Relaxed structures: KTlCr2F6

Biaxial strain was applied to KTlCr2F6 in the (001) plane. Positive strain is tensile. The atoms and the rest of the lattice relaxed, so that the only stress is the imposed one.

KTlCr2F6 (Fm-3m), spin-polarized, relaxed in PBEsol (VASP):
{"group": "Fm-3m", "cell": {"a": 8.291}, "sites": [["Cr", "8c", 0.25, 0.25, 0.25], ["F", "24d", 0, 0.25, 0.25], ["K", "4b", 0, 0, 0.5], ["Tl", "4a", 0, 0, 0]]}

KTlCr2F6 (Fm-3m), +1% biaxial strain in the (001) plane, spin-polarized, relaxed in PBEsol (VASP):
{"group": "C2", "cell": {"a": 8.219, "b": 8.383, "c": 5.867, "beta": 134.47}, "sites": [["Cr", "2b", 0, 0.5, 0.5], ["Cr", "2b", 0, 0, 0.5], ["F", "2b", 0, 0.2512, 0.5], ["F", "2b", 0, 0.7488, 0.5], ["F", "4c", 0.2492, 0, 0.5001], ["F", "4c", 0.25, 0, 0.9999], ["K", "2a", 0, 0.25, 0], ["Tl", "2a", 0, 0.75, 0]]}

KTlCr2F6 (Fm-3m), +2% biaxial strain in the (001) plane, spin-polarized, relaxed in PBEsol (VASP):
{"group": "C2", "cell": {"a": 8.156, "b": 8.466, "c": 5.874, "beta": 133.96}, "sites": [["Cr", "2b", 0, 0.5, 0.5], ["Cr", "2b", 0, 0, 0.5], ["F", "2b", 0, 0.2515, 0.5], ["F", "2b", 0, 0.7485, 0.5], ["F", "4c", 0.2494, 0, 0.5002], ["F", "4c", 0.2499, 0, 0.9999], ["K", "2a", 0, 0.25, 0], ["Tl", "2a", 0, 0.75, 0]]}

KTlCr2F6 (Fm-3m), +3% biaxial strain in the (001) plane, spin-polarized, relaxed in PBEsol (VASP):
{"group": "C2", "cell": {"a": 8.095, "b": 8.549, "c": 5.883, "beta": 133.47}, "sites": [["Cr", "2b", 0, 0.5, 0.5], ["Cr", "2b", 0, 0, 0.5], ["F", "2b", 0, 0.2516, 0.5], ["F", "2b", 0, 0.7484, 0.5], ["F", "4c", 0.2497, 0, 0.9996], ["F", "4c", 0.2498, 0, 0.5004], ["K", "2a", 0, 0.2501, 0], ["Tl", "2a", 0, 0.75, 0]]}

KTlCr2F6 (Fm-3m), +3% biaxial strain in the (001) plane, other dimensions held, spin-polarized, relaxed in PBEsol (VASP):
{"group": "C2", "cell": {"a": 8.289, "b": 8.549, "c": 5.949, "beta": 134.14}, "sites": [["Cr", "2b", 0, 0.5, 0.5], ["Cr", "2b", 0, 0, 0.5], ["F", "2b", 0, 0.2487, 0.5], ["F", "2b", 0, 0.7514, 0.5], ["F", "4c", 0.2492, 0.5001, 0.9993], ["F", "4c", 0.2499, 0.9999, 0.4991], ["K", "2a", 0, 0.75, 0], ["Tl", "2a", 0, 0.2501, 0]]}
